Relaxed structures: Pb4Sn2S3Se3

In Pb4Sn2S3Se3, one Sn atom in 4 (next to 2 S and 4 Se) was replaced by In or Bi. All runs used one cell of 24 atoms, in which the atoms and the lattice relaxed.

In substituting for Sn (next to 2 S and 4 Se) in Pb4Sn2S3Se3 (P1), 1 in 4, relaxed in PBEsol:
24
Lattice="0.0085 -8.3345 0.0079 2.42 4.1712 -6.8916 8.4935 2.0685 6.8895" pbc="T T T"
Pb 2.425 0.012 -6.879
S 3.663 -2.06 -5.095
S 3.678 2.081 -5.102
Sn 4.808 -4.154 -3.506
Sn 4.863 0.006 -3.526
Se 2.523 -4.173 -1.764
Se 2.537 -0.017 -1.791
Se 6.046 -2.11 -1.734
Se 6.037 2.113 -1.731
In 7.172 -4.176 -0.013
Pb 0.016 0.001 -0.013
Sn 7.171 -0.009 0
Pb 3.647 -6.252 0.134
Pb 3.645 -2.086 0.135
Se 8.459 -2.133 1.589
Se 8.444 2.088 1.606
S 4.937 -4.181 1.722
S 4.963 -0.013 1.719
Pb 9.624 -0.016 3.444
Pb 6.079 -6.256 3.509
Pb 9.656 -4.191 3.457
Pb 6.079 -2.094 3.494
S 7.321 -4.181 5.211
S 7.288 -0.004 5.218

Bi substituting for Sn (next to 2 S and 4 Se) in Pb4Sn2S3Se3 (P1), 1 in 4, relaxed in PBEsol:
24
Lattice="0.0276 -8.4886 -0.0181 2.4467 4.2214 -6.8267 8.5168 2.1085 6.8092" pbc="T T T"
S 3.668 -2.106 -5.063
S 3.682 2.053 -5.071
Sn 4.786 -0.008 -3.573
Sn 4.839 4.216 -3.499
Pb 1.236 -2.14 -3.396
Se 2.573 -4.253 -1.757
Se 6.069 -2.172 -1.75
Se 2.564 -0.012 -1.757
Se 6.049 2.122 -1.735
Bi 7.26 -4.267 -0.082
Sn 7.226 -0.027 -0.027
Pb 3.693 -6.391 0.134
Pb 3.673 -2.125 0.132
Se 8.511 -2.144 1.588
Se 8.495 2.099 1.593
S 5.037 -4.253 1.651
S 5.004 -0.014 1.686
Pb 6.125 -6.375 3.43
Pb 9.717 -4.266 3.398
Pb 6.11 -2.142 3.44
S 7.353 -4.276 5.121
S 7.278 0.002 5.165
Pb 8.539 -6.367 6.765
Pb 8.536 -2.146 6.781
